Monoclinic LiSnV2F9 from first principles

The starting structure is that of NaPbFe2F9 (C2/c), with Fe replaced by V, Pb replaced by Sn, and Na replaced by Li.

VASP relaxed the atoms and the lattice in PBE+U, with PBE PAW potentials (Li_sv, F, V_pv, Sn_d), a 520 eV cutoff, Gaussian smearing of 0.05 eV, U = 3.25 eV on V d and 4×4×3 k-points along the computed cell's own vectors. r2SCAN was run once at that geometry, with no U, from the same starting spins. The spins are collinear and spin–orbit coupling is left out, so no moment has an orbital part. An atom's moment is the part within a sphere round it, so the atoms' moments needn't add up to the cell's. In a test, such moments on V to Ni lay typically 0.2 to 0.4 μB from measured ordered moments. In a test, a search of spin orders like the one below ended with antiparallel spins for three in four known antiferromagnets, and with parallel ones for seven in eight ferromagnets.

Computing times, on virtual CPUs of a shared server
Method | k-points | Work | Runs | Total CPU time
PBE+U (VASP) | 4×4×3 | 1 cell of 26 atoms, relaxed | 10 | 73 h
r2SCAN (VASP) | 4×4×3 | 1 cell of 26 atoms, fixed geometry | 1 | 4.2 h
A total includes any relaxation, mostly from another method's geometry, and further runs for band edges, spin states, other properties or references, whose cells and meshes can differ.

A machine-learned potential finds that the relaxed structure, once disturbed, distorts and gains about 18 meV per atom or more. The PBE+U formation energy is against the pure elements, each relaxed by the same method but with no U on V. It includes the fitted corrections of Wang et al. (2021) that the Materials Project uses: −0.462 eV for each F and −1.700 eV for each V. In a test on known compounds, such values lay typically 0.05 eV per atom from measured enthalpies, and over 0.18 in one case of ten. It doesn't show whether the crystal is stable against other compounds.

Net spin moment of the 26-atom cell: PBE+U gives 8.00 μB, r2SCAN gives 8.00 μB
Formation energy: PBE+U gives −3.044 eV/atom
Volume: PBE+U gives 13.99 Å³ per atom

In PBE+U the state given has parallel spins, and a gap at the computed k-points. Its spins started with sizes of 3 μB on V. The crystal was first relaxed from a start with parallel spins, and two other patterns of signs were then tried at that geometry. The first state is the one given. The nearest other had antiparallel spins that don't cancel, with a net moment of 4.00 μB for this cell, and lay 4 meV per atom of V above it. So small a difference leaves the true order open. The relaxation kept the symmetry of the atoms and their starting spins. Any distortions of under 0.02 Å were then averaged out.

The crystal is monoclinic (C2/c). Its 26-atom cell in POSCAR format:
LiSnV2F9
1.0
3.863 -6.3696 -0.0361
3.863 6.3696 -0.0361
-0.5458 0 7.395
Li F V Sn
2 18 4 2
Direct
0 0.5 0
0.5 0 0.5
0.9133 0.2086 0.449
0.0867 0.7914 0.551
0.7914 0.0867 0.051
0.2086 0.9133 0.949
0.0428 0.9572 0.25
0.9572 0.0428 0.75
0.9431 0.5173 0.2456
0.0569 0.4827 0.7544
0.4827 0.0569 0.2544
0.5173 0.9431 0.7456
0.2898 0.5722 0.4349
0.7102 0.4278 0.5651
0.4278 0.7102 0.0651
0.5722 0.2898 0.9349
0.8027 0.7104 0.9501
0.1973 0.2896 0.0499
0.2896 0.1973 0.5499
0.7104 0.8027 0.4501
0 0 0.5
0 0 0
0 0.5 0.5
0.5 0 0
0.4849 0.5151 0.25
0.5151 0.4849 0.75

Spin moments in μB, in the same order of atoms:
PBE+U: 0.00 0.00 0.00 0.00 0.00 0.00 0.00 0.00 0.00 0.00 0.00 0.00 0.00 0.00 0.00 0.00 0.00 0.00 0.00 0.00 1.90 1.90 1.90 1.90 0.00 0.00
r2SCAN: 0.00 0.00 0.00 0.00 0.00 0.00 −0.03 −0.03 −0.01 −0.01 −0.01 −0.01 0.00 0.00 0.00 0.00 0.01 0.01 0.01 0.01 1.94 1.94 1.84 1.84 0.00 0.00